Orthorhombic Zr4Ag4AlGa3 from first principles

Zr4Ag4AlGa3 was built from ZrAgAl (P-6m2) by replacing 75% of the Al by Ga in an ordered pattern.

How was it computed?
We optimised the atoms and lattice with plane-wave r2SCAN, keeping the symmetry. For comparison we relaxed it with the hybrid HSE06, PBEsol and the machine-learned potential SevenNet-l3i5.

Computing times, on virtual CPUs of a shared AMD EPYC server
Method | k-points | One run
r2SCAN | 8×8×8 | 2.6 min on 2 CPUs
PBEsol | 8×8×8 | 2.8 min on 1 CPU
r2SCAN+SOC | 8×8×8 | 4.8 min on 6 CPUs
HSE06 | 8×8×8 | 2.3 min on 16 CPUs
SevenNet-l3i5 | n/a | under 1 s on 1 CPU
One run is the wall time to compute the 12-atom cell from scratch, at fixed geometry with those k-points, plus any analysis of its bands, orbitals and charges, which differs between methods.

HSE06 tends to make a metal's bands too wide and its moments too large, so a GGA is often nearer to measurement. The density of states is a broadened average over interpolated bands, and can be 20% or more from the value at the Fermi level itself.

Where are the atoms?
data_Zr4Ag4AlGa3
_symmetry_space_group_name_H-M 'Imm2'
_symmetry_Int_Tables_number 44
_cell_length_a 4.493
_cell_length_b 12.593
_cell_length_c 7.782
_cell_angle_alpha 90
_cell_angle_beta 90
_cell_angle_gamma 90
loop_
_atom_site_label
_atom_site_fract_x
_atom_site_fract_y
_atom_site_fract_z
Ga1 0 0.246 0.3334
Al1 0 0 0.3318
Ga2 0 0.5 0.3348
Zr1 0 0.1247 0.9961
Zr2 0 0.3743 0.004
Ag1 0 0.2529 0.6667
Ag2 0.5 0 0.1685
Ag3 0 0 0.6646

What is known of its stability?
At 0 K, r2SCAN finds it unstable, with imaginary vibration at the zone centre (down to 36i cm⁻¹).

What does the calculation predict?
Method | Formation energy (eV/atom) | Volume per atom (Å³) | Bulk modulus (GPa) | Density of states within 0.4 eV of E_F (states/eV per atom)
r2SCAN | −0.358 | 18.34 | n/a | 0.58
HSE06 | −0.355 | 18.42 | n/a | 0.49
PBEsol | −0.381 | 17.86 | n/a | 0.63
SevenNet-l3i5 | −0.345 | 18.67 | 108 | n/a

It has no band gap in r2SCAN, and the states at the Fermi level are mainly Zr d. It has none in HSE06 either.